Relaxed structures: In2PAs

Biaxial strain was applied to In2PAs in the (110) plane. Positive strain is tensile. Indices refer to the conventional cell of the ordered crystal (P-4m2). On the cubic axes of the simpler crystal in which P and As aren't told apart, (110) is of the type {100}. The atoms and the rest of the lattice relaxed, so that the only stress is the imposed one.

In2PAs (P-4m2), -0.8% biaxial strain in the (110) plane, relaxed in PBEsol (GPAW):
{"group": "C222", "cell": {"a": 5.928, "b": 6.029, "c": 5.915}, "sites": [["As", "2c", 0, 0.5, 0.5], ["In", "4k", 0.25, 0.25, 0.7583], ["P", "2a", 0, 0, 0]]}

In2PAs (P-4m2), +0.8% biaxial strain in the (110) plane, relaxed in PBEsol (GPAW):
{"group": "C222", "cell": {"a": 5.923, "b": 6.024, "c": 6.01}, "sites": [["As", "2c", 0, 0.5, 0.5], ["In", "4k", 0.25, 0.25, 0.2418], ["P", "2a", 0, 0, 0]]}

In2PAs (P-4m2), +1.6% biaxial strain in the (110) plane, relaxed in PBEsol (GPAW):
{"group": "C222", "cell": {"a": 5.87, "b": 6.072, "c": 6.058}, "sites": [["As", "2c", 0, 0.5, 0.5], ["In", "4k", 0.25, 0.25, 0.2418], ["P", "2a", 0, 0, 0]]}

In2PAs (P-4m2), +1.6% biaxial strain in the (110) plane, other dimensions held, relaxed in PBEsol (GPAW):
{"group": "C222", "cell": {"a": 5.976, "b": 6.072, "c": 6.058}, "sites": [["As", "2c", 0, 0.5, 0.5], ["In", "4k", 0.25, 0.25, 0.2418], ["P", "2a", 0, 0, 0]]}
